Relaxed structures: NbN

Films of NbN with (11-20) faces were cut to different thicknesses. Each has the bulk's composition, and bare surfaces. The in-plane lattice was held at the bulk's, and all atoms relaxed.

The (11-20) surface of NbN (P-6m2), 5.9 Å film, relaxed in PBEsol (VASP):
8
Lattice="5.0812 0 0 0 2.8555 0 0 0 17.3999" pbc="T T F"
Nb 0.731 1.428 6.602
N 4.351 0 6.663
N 1.694 0 7.936
Nb 3.387 1.428 7.94
N 4.234 0 9.463
Nb 0.846 1.428 9.46
N 1.81 0 10.737
Nb 3.272 1.428 10.798

The (11-20) surface of NbN (P-6m2), 7.3 Å film, relaxed in PBEsol (VASP):
10
Lattice="5.0812 0 0 0 2.8555 0 0 0 18.8665" pbc="T T F"
Nb 0.74 1.428 6.593
N 4.364 0 6.669
Nb 3.383 1.428 7.945
N 1.699 0 7.95
N 4.198 0 9.433
Nb 0.835 1.428 9.433
N 1.699 0 10.916
Nb 3.383 1.428 10.921
N 4.364 0 12.197
Nb 0.74 1.428 12.274

The (11-20) surface of NbN (P-6m2), 8.8 Å film, relaxed in PBEsol (VASP):
12
Lattice="5.0812 0 0 0 2.8555 0 0 0 20.3331" pbc="T T F"
Nb 0.746 1.428 6.591
N 4.365 0 6.659
Nb 3.389 1.428 7.938
N 1.702 0 7.959
N 4.21 0 9.438
Nb 0.831 1.428 9.437
N 1.669 0 10.895
Nb 3.372 1.428 10.896
N 4.243 0 12.374
Nb 0.848 1.428 12.395
N 1.825 0 13.674
Nb 3.287 1.428 13.742

The (11-20) surface of NbN (P-6m2), 10.3 Å film, relaxed in PBEsol (VASP):
14
Lattice="5.0812 0 0 0 2.8555 0 0 0 21.7998" pbc="T T F"
Nb 0.749 1.428 6.593
N 4.368 0 6.664
Nb 3.391 1.428 7.942
N 1.702 0 7.957
N 4.215 0 9.441
Nb 0.836 1.428 9.433
N 1.681 0 10.9
Nb 3.368 1.428 10.9
N 4.215 0 12.358
Nb 0.836 1.428 12.366
N 1.702 0 13.843
Nb 3.391 1.428 13.858
N 4.368 0 15.136
Nb 0.749 1.428 15.206
